FeMoO4 (C2/m)

The starting structure is Materials Project mp-505526.

r2SCAN: meta-GGA DFT (our DFT code), gave the structure
PBEsol: plane-wave DFT (our DFT code), relaxed for itself
SevenNet-0: machine-learned potential, relaxed for itself
HSE06: hybrid DFT (our DFT code), relaxed for itself

Computing times, on virtual CPUs of a shared Intel Xeon server
Method | k-points | One run
r2SCAN (our DFT code) | 5×5×5 | 92 s on 8 CPUs
PBEsol (our DFT code) | 5×5×5 | 1.7 min on 6 CPUs
OFR2 (VASP) | 5×5×5 | not given
r2SCAN (our DFT code, second run) | 5×5×5 | 62 s on 6 CPUs
HSE06 (our DFT code) | 5×5×5 | 3.6 min on 16 CPUs
SevenNet-0 | n/a | under 1 s on 1 CPU
PBEsol+DMFT (w2dynamics) | 6×6×6 | not given
One run is the wall time to compute the 24-atom cell from scratch, at fixed geometry with those k-points, plus any analysis of its bands, orbitals and charges, which differs between methods. DMFT's k-points and times are for primitive cells, which can have fewer atoms, and one run covers its bands and all the iterations of its loop.

r2SCAN often misses the gap of magnetic compounds like this one. HSE06 tends to make a metal's bands too wide and its moments too large, so a GGA is often nearer to measurement. The density of states is a broadened average over interpolated bands, and can be 20% or more from the value at the Fermi level itself. Bulk FeMoO4 was computed with parallel spins. At its relaxed geometry under PBEsol, the lower of two antiparallel starts ends about 80 meV per magnetic atom higher, and no other order was tried.

Monoclinic, C2/m (No. 12), with a = 9.660 Å, b = 8.843 Å, c = 7.619 Å, β = 113.7°
O 4i (0.153, 0, 0.065), 4i (0.152, 0, 0.584), 8j (0.004, 0.152, 0.742), 8j (0.159, 0.346, 0.080), 8j (0.346, 0.160, 0.425)
Fe 4g (0, 0.198, 0), 4i (0.198, 0, 0.346)
Mo 4h (0, 0.215, 1/2), 4i (0.784, 0, 0.140)

Property | Method and value
Formation energy (eV/atom) | r2SCAN gives −1.911, PBEsol gives −1.707, HSE06 gives −1.858
Bulk modulus (GPa) | SevenNet-0 gives 102
Density of states within 0.4 eV of E_F (states/eV per atom) | r2SCAN gives 0.30, PBEsol gives 0.37, HSE06 gives 0.00

The measured formation enthalpy is −1.831 eV/atom at 298 K (quoted by Friedrich et al., 2018; it is an enthalpy at finite temperature), while r2SCAN gives −1.911 eV/atom.

At 0 K, SevenNet-0 finds no imaginary vibration at the zone centre.